Relaxed structures: C28H26Si2

In C28H26Si2, every Si atom was replaced by Ge, Sn or Pb. Each began in the structure of C28H26Si2, and the atoms and the lattice relaxed within its symmetry.

C28H26Si2 (P-1), relaxed in HSE06+D3 (VASP):
{"group": "P-1", "cell": {"a": 6.118, "b": 6.834, "c": 16.203, "alpha": 97.15, "beta": 93.32, "gamma": 116.57}, "sites": [["C", "2i", 0.0207, 0.7131, 0.785], ["C", "2i", 0.0499, 0.252, 0.8875], ["C", "2i", 0.0634, 0.2927, 0.0628], ["C", "2i", 0.1393, 0.3497, 0.1538], ["C", "2i", 0.1574, 0.8249, 0.9871], ["C", "2i", 0.1606, 0.845, 0.0756], ["C", "2i", 0.1609, 0.7671, 0.7323], ["C", "2i", 0.1995, 0.9698, 0.5788], ["C", "2i", 0.2804, 0.3921, 0.0251], ["C", "2i", 0.2816, 0.3772, 0.9378], ["C", "2i", 0.3191, 0.5822, 0.5829], ["C", "2i", 0.3308, 0.9622, 0.3157], ["C", "2i", 0.3915, 0.4765, 0.1674], ["C", "2i", 0.4844, 0.5073, 0.0878], ["H", "2i", 0.006, 0.8556, 0.5571], ["H", "2i", 0.0396, 0.2344, 0.82], ["H", "2i", 0.1275, 0.4552, 0.5674], ["H", "2i", 0.2081, 0.1205, 0.614], ["H", "2i", 0.2283, 0.9037, 0.3681], ["H", "2i", 0.2437, 0.044, 0.2826], ["H", "2i", 0.2945, 0.0135, 0.5237], ["H", "2i", 0.3136, 0.8173, 0.2734], ["H", "2i", 0.3275, 0.9014, 0.9601], ["H", "2i", 0.3357, 0.9393, 0.1151], ["H", "2i", 0.3979, 0.6156, 0.5243], ["H", "2i", 0.42, 0.5149, 0.6179], ["H", "2i", 0.4987, 0.4579, 0.7718], ["Si", "2i", 0.3411, 0.8411, 0.6449]]}

C28H26Si2 (P-1), relaxed in r2SCAN+D3(BJ) (our DFT code):
{"group": "P-1", "cell": {"a": 6.03, "b": 6.669, "c": 16.235, "alpha": 94.83, "beta": 94.27, "gamma": 115.33}, "sites": [["C", "2i", 0.0312, 0.7201, 0.7875], ["C", "2i", 0.0523, 0.2571, 0.8874], ["C", "2i", 0.0589, 0.2892, 0.0617], ["C", "2i", 0.1313, 0.3426, 0.1523], ["C", "2i", 0.1613, 0.8419, 0.0763], ["C", "2i", 0.1615, 0.8259, 0.9885], ["C", "2i", 0.1737, 0.7728, 0.7349], ["C", "2i", 0.2032, 0.9606, 0.5745], ["C", "2i", 0.2783, 0.3899, 0.0246], ["C", "2i", 0.2827, 0.3796, 0.9378], ["C", "2i", 0.3186, 0.948, 0.3133], ["C", "2i", 0.3585, 0.588, 0.5936], ["C", "2i", 0.3857, 0.4692, 0.1662], ["C", "2i", 0.4812, 0.5028, 0.0874], ["H", "2i", 0.0134, 0.838, 0.553], ["H", "2i", 0.0454, 0.2441, 0.8203], ["H", "2i", 0.1708, 0.4583, 0.5743], ["H", "2i", 0.1966, 0.111, 0.6035], ["H", "2i", 0.211, 0.8975, 0.3654], ["H", "2i", 0.2297, 0.0236, 0.2735], ["H", "2i", 0.3008, 0.0032, 0.5198], ["H", "2i", 0.309, 0.7975, 0.2778], ["H", "2i", 0.3334, 0.9025, 0.9619], ["H", "2i", 0.3353, 0.9338, 0.116], ["H", "2i", 0.4515, 0.6277, 0.5378], ["H", "2i", 0.457, 0.5196, 0.6328], ["H", "2i", 0.4936, 0.5332, 0.2266], ["Si", "2i", 0.3575, 0.8456, 0.6482]]}

C28H26Ge2 (P-1), relaxed in rVV10 (our DFT code):
{"group": "P-1", "cell": {"a": 5.849, "b": 6.604, "c": 16.582, "alpha": 94.31, "beta": 93.85, "gamma": 113.52}, "sites": [["C", "2i", 0.0485, 0.7371, 0.7909], ["C", "2i", 0.05, 0.2593, 0.8899], ["C", "2i", 0.0511, 0.2804, 0.0612], ["C", "2i", 0.1207, 0.3289, 0.1501], ["C", "2i", 0.1684, 0.8434, 0.0741], ["C", "2i", 0.1712, 0.8324, 0.9879], ["C", "2i", 0.1929, 0.9274, 0.5656], ["C", "2i", 0.2008, 0.7918, 0.7405], ["C", "2i", 0.275, 0.3849, 0.0245], ["C", "2i", 0.2758, 0.8861, 0.3168], ["C", "2i", 0.282, 0.3806, 0.9391], ["C", "2i", 0.3788, 0.4568, 0.1633], ["C", "2i", 0.4563, 0.5978, 0.6095], ["C", "2i", 0.4783, 0.4964, 0.0859], ["Ge", "2i", 0.3991, 0.861, 0.6503], ["H", "2i", 0.0191, 0.7795, 0.5469], ["H", "2i", 0.0451, 0.25, 0.824], ["H", "2i", 0.1442, 0.9487, 0.2894], ["H", "2i", 0.1445, 0.0629, 0.5893], ["H", "2i", 0.2009, 0.8057, 0.3705], ["H", "2i", 0.2791, 0.4494, 0.6007], ["H", "2i", 0.295, 0.9762, 0.5123], ["H", "2i", 0.2953, 0.763, 0.2728], ["H", "2i", 0.344, 0.9344, 0.1129], ["H", "2i", 0.3464, 0.9109, 0.9613], ["H", "2i", 0.4091, 0.429, 0.3479], ["H", "2i", 0.466, 0.3733, 0.4491], ["H", "2i", 0.4871, 0.5183, 0.2225]]}

C28H26Ge2 (P-1), relaxed in r2SCAN+D3(BJ) (our DFT code):
{"group": "P-1", "cell": {"a": 5.87, "b": 6.634, "c": 16.493, "alpha": 93.8, "beta": 93.94, "gamma": 113.6}, "sites": [["C", "2i", 0.0455, 0.7327, 0.7908], ["C", "2i", 0.0538, 0.2834, 0.0611], ["C", "2i", 0.0549, 0.2621, 0.8901], ["C", "2i", 0.1223, 0.3316, 0.15], ["C", "2i", 0.1617, 0.8397, 0.074], ["C", "2i", 0.166, 0.8287, 0.9878], ["C", "2i", 0.1923, 0.9359, 0.5684], ["C", "2i", 0.1951, 0.7856, 0.74], ["C", "2i", 0.2763, 0.3865, 0.0245], ["C", "2i", 0.2844, 0.3823, 0.9392], ["C", "2i", 0.2879, 0.8949, 0.3147], ["C", "2i", 0.378, 0.4575, 0.1632], ["C", "2i", 0.4462, 0.606, 0.6067], ["C", "2i", 0.4775, 0.4964, 0.0858], ["Ge", "2i", 0.3915, 0.861, 0.6508], ["H", "2i", 0.0201, 0.7915, 0.5479], ["H", "2i", 0.0507, 0.253, 0.8243], ["H", "2i", 0.1431, 0.0671, 0.5937], ["H", "2i", 0.161, 0.96, 0.2869], ["H", "2i", 0.2084, 0.8126, 0.3675], ["H", "2i", 0.272, 0.4581, 0.5988], ["H", "2i", 0.2952, 0.9911, 0.5158], ["H", "2i", 0.306, 0.7736, 0.2707], ["H", "2i", 0.3351, 0.93, 0.1127], ["H", "2i", 0.3402, 0.9066, 0.9615], ["H", "2i", 0.4158, 0.4221, 0.3534], ["H", "2i", 0.4836, 0.362, 0.4527], ["H", "2i", 0.4845, 0.5179, 0.2223]]}

C28H26Sn2 (P-1), relaxed in rVV10 (our DFT code):
{"group": "P-1", "cell": {"a": 5.742, "b": 6.641, "c": 16.736, "alpha": 95.5, "beta": 97.91, "gamma": 112.08}, "sites": [["C", "2i", 0.0049, 0.7659, 0.0615], ["C", "2i", 0.0172, 0.7834, 0.1508], ["C", "2i", 0.0896, 0.3615, 0.3271], ["C", "2i", 0.1009, 0.7893, 0.9256], ["C", "2i", 0.1509, 0.3397, 0.1105], ["C", "2i", 0.1672, 0.1711, 0.6126], ["C", "2i", 0.1828, 0.8423, 0.0123], ["C", "2i", 0.2284, 0.3365, 0.8358], ["C", "2i", 0.2413, 0.8962, 0.2099], ["C", "2i", 0.2529, 0.3662, 0.9754], ["C", "2i", 0.3381, 0.4248, 0.0612], ["C", "2i", 0.3786, 0.7482, 0.5412], ["C", "2i", 0.3994, 0.4333, 0.9136], ["C", "2i", 0.4413, 0.9942, 0.2601], ["H", "2i", 0.0092, 0.1771, 0.6415], ["H", "2i", 0.0323, 0.4642, 0.2878], ["H", "2i", 0.1171, 0.1614, 0.5463], ["H", "2i", 0.1891, 0.2756, 0.2955], ["H", "2i", 0.2065, 0.3786, 0.1768], ["H", "2i", 0.2168, 0.4653, 0.3834], ["H", "2i", 0.2411, 0.8512, 0.8866], ["H", "2i", 0.2623, 0.7408, 0.4825], ["H", "2i", 0.2814, 0.3558, 0.7763], ["H", "2i", 0.3405, 0.3196, 0.6367], ["H", "2i", 0.3638, 0.5824, 0.5492], ["H", "2i", 0.3827, 0.9404, 0.0391], ["H", "2i", 0.4213, 0.1457, 0.4576], ["Sn", "2i", 0.2437, 0.8841, 0.6406]]}

C28H26Sn2 (P-1), relaxed in r2SCAN+D3(BJ) (our DFT code):
{"group": "P-1", "cell": {"a": 5.788, "b": 6.624, "c": 16.678, "alpha": 99.18, "beta": 93.07, "gamma": 112.49}, "sites": [["C", "2i", 0.0329, 0.6825, 0.7907], ["C", "2i", 0.0474, 0.2323, 0.8898], ["C", "2i", 0.0576, 0.2978, 0.0611], ["C", "2i", 0.1317, 0.369, 0.1501], ["C", "2i", 0.1659, 0.8267, 0.9879], ["C", "2i", 0.1669, 0.7908, 0.5427], ["C", "2i", 0.1674, 0.8598, 0.0742], ["C", "2i", 0.1802, 0.7268, 0.7399], ["C", "2i", 0.2473, 0.9767, 0.3273], ["C", "2i", 0.2781, 0.392, 0.0245], ["C", "2i", 0.2805, 0.3654, 0.9391], ["C", "2i", 0.3881, 0.5005, 0.1635], ["C", "2i", 0.4371, 0.4395, 0.6129], ["C", "2i", 0.483, 0.5192, 0.086], ["H", "2i", 0.0312, 0.3079, 0.4549], ["H", "2i", 0.0388, 0.2058, 0.8239], ["H", "2i", 0.12, 0.0315, 0.2951], ["H", "2i", 0.1731, 0.9284, 0.3831], ["H", "2i", 0.1962, 0.9652, 0.5486], ["H", "2i", 0.2184, 0.7348, 0.484], ["H", "2i", 0.2622, 0.8342, 0.2888], ["H", "2i", 0.2914, 0.3143, 0.6379], ["H", "2i", 0.3387, 0.8977, 0.9614], ["H", "2i", 0.3437, 0.9598, 0.1131], ["H", "2i", 0.3778, 0.5394, 0.3597], ["H", "2i", 0.4183, 0.3832, 0.547], ["H", "2i", 0.4975, 0.5786, 0.2228], ["Sn", "2i", 0.3922, 0.7507, 0.641]]}

C28H26Pb2 (P-1), relaxed in rVV10 (our DFT code):
{"group": "P-1", "cell": {"a": 5.717, "b": 6.653, "c": 16.828, "alpha": 95.38, "beta": 97.88, "gamma": 111.71}, "sites": [["C", "2i", 0.004, 0.7647, 0.0619], ["C", "2i", 0.0144, 0.7804, 0.1507], ["C", "2i", 0.1026, 0.7915, 0.9271], ["C", "2i", 0.1085, 0.3767, 0.3245], ["C", "2i", 0.1488, 0.3362, 0.1091], ["C", "2i", 0.1545, 0.1805, 0.6124], ["C", "2i", 0.1831, 0.8422, 0.0133], ["C", "2i", 0.2316, 0.3401, 0.8365], ["C", "2i", 0.2374, 0.8942, 0.2097], ["C", "2i", 0.2532, 0.3668, 0.9751], ["C", "2i", 0.337, 0.423, 0.0604], ["C", "2i", 0.3907, 0.7458, 0.5379], ["C", "2i", 0.4011, 0.4355, 0.914], ["C", "2i", 0.4371, 0.995, 0.2593], ["H", "2i", 0.0056, 0.8193, 0.3585], ["H", "2i", 0.0388, 0.4657, 0.282], ["H", "2i", 0.1085, 0.1729, 0.5466], ["H", "2i", 0.2038, 0.3725, 0.1749], ["H", "2i", 0.2103, 0.2867, 0.2965], ["H", "2i", 0.2282, 0.4872, 0.3797], ["H", "2i", 0.2435, 0.8546, 0.8885], ["H", "2i", 0.2862, 0.36, 0.7775], ["H", "2i", 0.299, 0.7653, 0.4793], ["H", "2i", 0.3295, 0.3236, 0.6386], ["H", "2i", 0.3505, 0.573, 0.5411], ["H", "2i", 0.3828, 0.9396, 0.0401], ["H", "2i", 0.4026, 0.1584, 0.451], ["Pb", "2i", 0.2311, 0.8777, 0.6383]]}

C28H26Pb2 (P-1), relaxed in r2SCAN+D3(BJ) (our DFT code):
{"group": "P-1", "cell": {"a": 5.738, "b": 6.635, "c": 16.815, "alpha": 99.52, "beta": 93.11, "gamma": 111.76}, "sites": [["C", "2i", 0.0272, 0.6801, 0.7906], ["C", "2i", 0.0458, 0.2295, 0.8917], ["C", "2i", 0.0596, 0.2996, 0.0618], ["C", "2i", 0.1358, 0.3724, 0.1502], ["C", "2i", 0.1477, 0.7904, 0.54], ["C", "2i", 0.1647, 0.8263, 0.9864], ["C", "2i", 0.1679, 0.8616, 0.0721], ["C", "2i", 0.1741, 0.7273, 0.7402], ["C", "2i", 0.2325, 0.9565, 0.3232], ["C", "2i", 0.2789, 0.3932, 0.0249], ["C", "2i", 0.2795, 0.3641, 0.94], ["C", "2i", 0.3921, 0.5041, 0.1628], ["C", "2i", 0.4526, 0.4344, 0.613], ["C", "2i", 0.485, 0.5215, 0.0855], ["H", "2i", 0.0364, 0.2002, 0.8262], ["H", "2i", 0.0467, 0.297, 0.4498], ["H", "2i", 0.1021, 0.0188, 0.2967], ["H", "2i", 0.1666, 0.8928, 0.3769], ["H", "2i", 0.1829, 0.7171, 0.4814], ["H", "2i", 0.1867, 0.9653, 0.5433], ["H", "2i", 0.2601, 0.8299, 0.2793], ["H", "2i", 0.3051, 0.315, 0.6385], ["H", "2i", 0.3368, 0.8974, 0.9598], ["H", "2i", 0.3446, 0.9632, 0.1104], ["H", "2i", 0.3611, 0.5386, 0.358], ["H", "2i", 0.4359, 0.3782, 0.5476], ["H", "2i", 0.4966, 0.4177, 0.7786], ["Pb", "2i", 0.4004, 0.7566, 0.6388]]}
